Crystal record: Sc2NiAl (Pmm2)

The starting structure is a calculated one from the Alexandria database (agm003169285).

How was it computed?
Our DFT code relaxed the cell in r2SCAN, with our DFT code's soft PAW datasets, plane waves to 500 eV, Gaussian smearing of 0.1 eV. A copy was also relaxed with the hybrid HSE06 (our DFT code), PBEsol (our DFT code) and the machine-learned potential PET-OMat-S.

Computing times, on virtual CPUs of a shared AMD EPYC server
Method | k-points | One run
r2SCAN (our DFT code) | 11×8×8 | 48 s on 1 CPU
r2SCAN (GPAW) | 11×8×8 | not given
PBEsol (our DFT code) | 11×8×8 | 32 s on 1 CPU
SCAN+rVV10 (VASP) | 11×8×8 | not given
r2SCAN (our DFT code, second run) | 11×8×8 | 90 s on 1 CPU
HSE06 (our DFT code) | 9×7×7 | 75 s on 2 CPUs
HISS (our DFT code) | 9×7×7 | 84 s on 2 CPUs
PET-OMat-S | n/a | under 1 s on 1 CPU
PBEsol+DMFT (w2dynamics) | 12×10×8 | not given
One run is the wall time to compute the 4-atom cell from scratch, at fixed geometry with those k-points, plus any analysis of its bands, orbitals and charges, which differs between methods. DMFT's k-points and times are for primitive cells, which can have fewer atoms, and one run covers its bands and all the iterations of its loop.

The properties listed below are for a state with no moment on Ni. The Fermi velocity is from interpolated bands, which at times puts it 10 to 20% too low. HSE06 tends to make a metal's bands too wide and its moments too large, so a GGA is often nearer to measurement. The density of states is a broadened average over interpolated bands, and can be 20% or more from the value at the Fermi level itself.

Where are the atoms?
The crystal is orthorhombic, Pmm2 (No. 25), with a = 3.253 Å, b = 4.531 Å, c = 4.810 Å. Its sites are Al 1d (1/2, 1/2, 0.921); Sc 1a (0, 0, 0.003), 1b (0, 1/2, 0.449); Ni 1c (1/2, 0, 0.574).

What does the calculation predict?
Property | r2SCAN | HSE06 | PBEsol | PET-OMat-S
Formation energy (eV/atom) | −0.448 | −0.476 | −0.431 | −0.434
Volume per atom (Å³) | 17.73 | 17.90 | 17.27 | 17.82
Bulk modulus (GPa) | n/a | 80 | 85 | 77
Density of states at E_F (states/eV per atom) | 0.45 | 0.32 | 0.53 | n/a
Shear modulus (GPa) | n/a | 47 | 42 | 32
Debye temperature from elasticity (K) | n/a | 429 | 407 | 359
Highest phonon at Γ (cm⁻¹) | n/a | 373 | 370 | 352
Mean Fermi velocity (10⁵ m/s) | 3.9 | 5.1 | 3.4 | n/a

It has no band gap in r2SCAN, and the states at the Fermi level are mainly Sc d and Ni d. It has none in HSE06 or HISS either. Dynamical mean-field theory (PBEsol+DMFT in w2dynamics; U = 8.5 eV and J = 0.93 eV on Ni d) describes the paramagnet at 600 K. Such results depend on U and J. The paramagnet is a Fermi liquid. It has a mass enhancement of 1.1 and no large unscreened d moment.

What is known of its stability?
At 0 K, PBEsol finds no imaginary vibration at the zone centre, though PET-OMat-S finds it unstable, with imaginary vibration in a supercell of 64 atoms (down to 29i cm⁻¹).